Relaxed structures: RuCoIr2Si8

A uniaxial stress strained RuCoIr2Si8 along [010]. Positive strain is tensile. Indices refer to the conventional cell of the ordered crystal (P2/m). On the hexagonal axes of the simpler crystal in which Co and Ru aren't told apart, [010] is of the type <11-20>. The atoms and the rest of the lattice relaxed, so that the only stress is the imposed one.

RuCoIr2Si8 (P2/m), relaxed in r2SCAN (VASP):
{"group": "P2/m", "cell": {"a": 6.95, "b": 3.841, "c": 6.972, "beta": 111.25}, "sites": [["Co", "1g", 0.5, 0, 0.5], ["Ir", "1a", 0, 0, 0], ["Ir", "1f", 0, 0.5, 0.5], ["Ru", "1e", 0.5, 0.5, 0], ["Si", "2m", 0.1468, 0, 0.3785], ["Si", "2m", 0.3817, 0, 0.1463], ["Si", "2n", 0.1304, 0.5, 0.8728], ["Si", "2n", 0.3869, 0.5, 0.6182]]}

RuCoIr2Si8 (P2/m), -3% uniaxial strain along [010], relaxed in PBE (VASP):
{"group": "P2/m", "cell": {"a": 7.099, "b": 3.768, "c": 7.125, "beta": 111.93}, "sites": [["Co", "1g", 0.5, 0, 0.5], ["Ir", "1a", 0, 0, 0], ["Ir", "1f", 0, 0.5, 0.5], ["Ru", "1e", 0.5, 0.5, 0], ["Si", "2m", 0.1484, 0, 0.3756], ["Si", "2m", 0.379, 0, 0.1482], ["Si", "2n", 0.1335, 0.5, 0.8695], ["Si", "2n", 0.3849, 0.5, 0.6208]]}

RuCoIr2Si8 (P2/m), -1.5% uniaxial strain along [010], relaxed in PBE (VASP):
{"group": "P2/m", "cell": {"a": 7.048, "b": 3.826, "c": 7.067, "beta": 111.48}, "sites": [["Co", "1g", 0.5, 0, 0.5], ["Ir", "1a", 0, 0, 0], ["Ir", "1f", 0, 0.5, 0.5], ["Ru", "1e", 0.5, 0.5, 0], ["Si", "2m", 0.1473, 0, 0.3773], ["Si", "2m", 0.3803, 0, 0.1467], ["Si", "2n", 0.132, 0.5, 0.8714], ["Si", "2n", 0.3856, 0.5, 0.6195]]}

RuCoIr2Si8 (P2/m), +1.5% uniaxial strain along [010], relaxed in PBE (VASP):
{"group": "P2/m", "cell": {"a": 6.92, "b": 3.943, "c": 6.955, "beta": 110.15}, "sites": [["Co", "1g", 0.5, 0, 0.5], ["Ir", "1a", 0, 0, 0], ["Ir", "1f", 0, 0.5, 0.5], ["Ru", "1e", 0.5, 0.5, 0], ["Si", "2m", 0.1442, 0, 0.3798], ["Si", "2m", 0.3842, 0, 0.1444], ["Si", "2n", 0.1284, 0.5, 0.8743], ["Si", "2n", 0.3874, 0.5, 0.6185]]}

RuCoIr2Si8 (P2/m), +3% uniaxial strain along [010], relaxed in PBE (VASP):
{"group": "P2/m", "cell": {"a": 6.865, "b": 4.001, "c": 6.893, "beta": 109.5}, "sites": [["Co", "1g", 0.5, 0, 0.5], ["Ir", "1a", 0, 0, 0], ["Ir", "1f", 0, 0.5, 0.5], ["Ru", "1e", 0.5, 0.5, 0], ["Si", "2m", 0.1428, 0, 0.382], ["Si", "2m", 0.3861, 0, 0.1427], ["Si", "2n", 0.1268, 0.5, 0.8766], ["Si", "2n", 0.388, 0.5, 0.6179]]}

RuCoIr2Si8 (P2/m), +3% uniaxial strain along [010], relaxed in r2SCAN (VASP):
{"group": "P2/m", "cell": {"a": 6.82, "b": 3.955, "c": 6.866, "beta": 109.76}, "sites": [["Co", "1g", 0.5, 0, 0.5], ["Ir", "1a", 0, 0, 0], ["Ir", "1f", 0, 0.5, 0.5], ["Ru", "1e", 0.5, 0.5, 0], ["Si", "2m", 0.1433, 0, 0.3814], ["Si", "2m", 0.3862, 0, 0.1444], ["Si", "2n", 0.1265, 0.5, 0.8753], ["Si", "2n", 0.3883, 0.5, 0.618]]}

RuCoIr2Si8 (P2/m), +3% uniaxial strain along [010], other dimensions held, relaxed in PBE (VASP):
{"group": "P2/m", "cell": {"a": 6.977, "b": 4.001, "c": 7.016, "beta": 110.8}, "sites": [["Co", "1g", 0.5, 0, 0.5], ["Ir", "1a", 0, 0, 0], ["Ir", "1f", 0, 0.5, 0.5], ["Ru", "1e", 0.5, 0.5, 0], ["Si", "2m", 0.1423, 0, 0.3805], ["Si", "2m", 0.3849, 0, 0.1426], ["Si", "2n", 0.1264, 0.5, 0.876], ["Si", "2n", 0.3884, 0.5, 0.6175]]}
